Relaxed structures: CuO

The crystal structure of CuO was changed from P4/nmm to wurtzite, Pmn21 or Cmc21. The composition was held, and the atoms and the lattice relaxed within each structure's symmetry.

CuO (P63mc), relaxed in rev-vdW-DF2 (VASP):
{"group": "P6_3mc", "cell": {"a": 3.118, "c": 5.383}, "sites": [["Cu", "2b", "1/3", "2/3", 0.01], ["O", "2b", "1/3", "2/3", 0.366]]}
